Relaxed structures: SnHgS2

In SnHgS2, every Hg atom was replaced by Mg, Zn or Cd. Each began in the structure of SnHgS2, and the atoms and the lattice relaxed within its symmetry.

SnCdS2 (P-6m2), held on the lattice of SnHgS2, relaxed in rev-vdW-DF2 (VASP):
{"group": "P-6m2", "cell": {"a": 4.131, "c": 16.237}, "sites": [["Cd", "2i", "2/3", "1/3", 0.3941], ["S", "2g", 0, 0, 0.3688], ["S", "2h", "1/3", "2/3", 0.1957], ["Sn", "2g", 0, 0, 0.1182]]}
